Relaxed structures: AuCuSn8

Biaxial strain was applied to AuCuSn8 in the (100) plane. Positive strain is tensile. Indices refer to the conventional cell of the ordered crystal (C222). The atoms and the rest of the lattice relaxed, so that the only stress is the imposed one.

AuCuSn8 (C222), -1.2% biaxial strain in the (100) plane, relaxed in PBE (VASP):
{"group": "C222", "cell": {"a": 6.716, "b": 11.583, "c": 6.454}, "sites": [["Au", "2d", 0, 0, 0.5], ["Cu", "2b", 0, 0.5, 0], ["Sn", "8l", 0.1587, 0.3721, 0.3256], ["Sn", "8l", 0.1732, 0.1262, 0.8416]]}

AuCuSn8 (C222), -2.4% biaxial strain in the (100) plane, relaxed in PBE (VASP):
{"group": "C222", "cell": {"a": 6.777, "b": 11.443, "c": 6.375}, "sites": [["Au", "2d", 0, 0, 0.5], ["Cu", "2b", 0, 0.5, 0], ["Sn", "8l", 0.1578, 0.3718, 0.3265], ["Sn", "8l", 0.1723, 0.1265, 0.8423]]}

AuCuSn8 (C222), -3.6% biaxial strain in the (100) plane, relaxed in PBE (VASP):
{"group": "C222", "cell": {"a": 6.853, "b": 11.302, "c": 6.297}, "sites": [["Au", "2d", 0, 0, 0.5], ["Cu", "2b", 0, 0.5, 0], ["Sn", "8l", 0.1568, 0.3716, 0.3275], ["Sn", "8l", 0.1714, 0.1267, 0.843]]}

AuCuSn8 (C222), -3.6% biaxial strain in the (100) plane, other dimensions held, relaxed in PBE (VASP):
{"group": "C222", "cell": {"a": 6.652, "b": 11.302, "c": 6.297}, "sites": [["Au", "2d", 0, 0, 0.5], ["Cu", "2b", 0, 0.5, 0], ["Sn", "8l", 0.1561, 0.3705, 0.3256], ["Sn", "8l", 0.171, 0.1276, 0.8418]]}
